Relaxed structures: CsRbTe

In CsRbTe, a fraction x of the Rb atoms was replaced by K. Every composition used one cell of 12 atoms with 4 of these sites, and the atoms and the lattice relaxed.

CsRbTe (F-43m), relaxed in OFR2 (VASP):
{"group": "F-43m", "cell": {"a": 8.62}, "sites": [["Cs", "4a", 0, 0, 0], ["Rb", "4b", 0, 0, 0.5], ["Te", "4c", 0.25, 0.25, 0.25]]}

CsRbTe (F-43m), relaxed in vdW-DF2 (SIESTA):
{"group": "F-43m", "cell": {"a": 8.858}, "sites": [["Cs", "4a", 0, 0, 0], ["Rb", "4b", 0, 0, 0.5], ["Te", "4c", 0.25, 0.25, 0.25]]}

Cs4KRb3Te4 (P-43m), relaxed in PBEsol (our DFT code):
{"group": "P-43m", "cell": {"a": 8.594}, "sites": [["Cs", "1a", 0, 0, 0], ["Cs", "3c", 0, 0.5, 0.5], ["K", "1b", 0.5, 0.5, 0.5], ["Rb", "3d", 0, 0, 0.5], ["Te", "4e", 0.2522, 0.2522, 0.2522]]}

Cs2KRbTe2 (P-4m2), relaxed in PBEsol (our DFT code):
{"group": "P-4m2", "cell": {"a": 6.054, "c": 8.56}, "sites": [["Cs", "1a", 0, 0, 0], ["Cs", "1c", 0.5, 0.5, 0.5], ["K", "1d", 0, 0, 0.5], ["Rb", "1b", 0.5, 0.5, 0], ["Te", "2g", 0, 0.5, 0.7458]]}

Cs2KRbTe2 (P-4m2), relaxed in LDA (Quantum ESPRESSO):
{"group": "P-4m2", "cell": {"a": 5.932, "c": 8.387}, "sites": [["Cs", "1a", 0, 0, 0], ["Cs", "1c", 0.5, 0.5, 0.5], ["K", "1d", 0, 0, 0.5], ["Rb", "1b", 0.5, 0.5, 0], ["Te", "2g", 0, 0.5, 0.7455]]}

Cs2KRbTe2 (P-4m2), relaxed in r2SCAN+D3(BJ)-ATM (our DFT code):
{"group": "P-4m2", "cell": {"a": 6.113, "c": 8.642}, "sites": [["Cs", "1a", 0, 0, 0], ["Cs", "1c", 0.5, 0.5, 0.5], ["K", "1d", 0, 0, 0.5], ["Rb", "1b", 0.5, 0.5, 0], ["Te", "2g", 0, 0.5, 0.7453]]}

Cs2KRbTe2 (P-4m2), relaxed in vdW-DF2 (SIESTA):
{"group": "P-4m2", "cell": {"a": 6.212, "c": 8.783}, "sites": [["Cs", "1a", 0, 0, 0], ["Cs", "1c", 0.5, 0.5, 0.5], ["K", "1d", 0, 0, 0.5], ["Rb", "1b", 0.5, 0.5, 0], ["Te", "2g", 0, 0.5, 0.7455]]}

Cs4K3RbTe4 (P-43m), relaxed in PBEsol (our DFT code):
{"group": "P-43m", "cell": {"a": 8.529}, "sites": [["Cs", "1b", 0.5, 0.5, 0.5], ["Cs", "3d", 0, 0, 0.5], ["K", "3c", 0, 0.5, 0.5], ["Rb", "1a", 0, 0, 0], ["Te", "4e", 0.2521, 0.2521, 0.7479]]}

CsKTe (F-43m), relaxed in r2SCAN (our DFT code):
{"group": "F-43m", "cell": {"a": 8.636}, "sites": [["Cs", "4a", 0, 0, 0], ["K", "4b", 0, 0, 0.5], ["Te", "4c", 0.25, 0.25, 0.25]]}

CsKTe (F-43m), relaxed in r2SCAN+D3(BJ)-ATM (our DFT code):
{"group": "F-43m", "cell": {"a": 8.573}, "sites": [["Cs", "4a", 0, 0, 0], ["K", "4b", 0, 0, 0.5], ["Te", "4c", 0.25, 0.25, 0.25]]}

CsKTe (F-43m), relaxed in vdW-DF2 (SIESTA):
{"group": "F-43m", "cell": {"a": 8.71}, "sites": [["Cs", "4a", 0, 0, 0], ["K", "4b", 0, 0, 0.5], ["Te", "4c", 0.25, 0.25, 0.25]]}
